Orthorhombic CuHfTiSb3 from first principles

The starting structure is that of CuTi2Sb3 (P-4m2), with half of the Ti replaced by Hf in one ordered arrangement.

How was it computed?
The geometry is from PBEsol (VASP, 500 eV cutoff) under symmetry constraints. Values from the machine-learned potential PET-OMat-S follow a separate relaxation.

Computing times, on virtual CPUs of a shared server
Method | k-points | One run
PBEsol (VASP) | 11×11×5 | 4.6 min on 1 CPU
r2SCAN (VASP) | 11×11×5 | 3.8 min on 4 CPUs
PET-OMat-S | n/a | under 1 s on 1 CPU
One run is the wall time to compute the 6-atom cell from scratch, at fixed geometry with those k-points, plus any analysis of its bands, orbitals and charges, which differs between methods.

The density of states is a broadened average over interpolated bands, and can be 20% or more from the value at the Fermi level itself.

Where are the atoms?
data_CuHfTiSb3
_symmetry_space_group_name_H-M 'Pmm2'
_symmetry_Int_Tables_number 25
_cell_length_a 3.76
_cell_length_b 3.847
_cell_length_c 8.332
_cell_angle_alpha 90
_cell_angle_beta 90
_cell_angle_gamma 90
loop_
_atom_site_label
_atom_site_fract_x
_atom_site_fract_y
_atom_site_fract_z
Ti1 0 0.5 0.7375
Cu1 0 0 0.9854
Sb1 0.5 0 0.6332
Sb2 0 0.5 0.3882
Sb3 0.5 0.5 0.9947
Hf1 0.5 0 0.261

What does the calculation predict?
Method | Formation energy (eV/atom) | Volume per atom (Å³) | Bulk modulus (GPa) | Density of states at E_F (states/eV per atom)
PBEsol | −0.375 | 20.09 | n/a | 0.65
PET-OMat-S | −0.305 | 20.86 | 91 | n/a

It has no band gap in PBEsol, and the states at the Fermi level are mainly Ti d and Hf d.

What is known of its stability?
At 0 K, PET-OMat-S finds no imaginary vibration in a supercell of 24 atoms.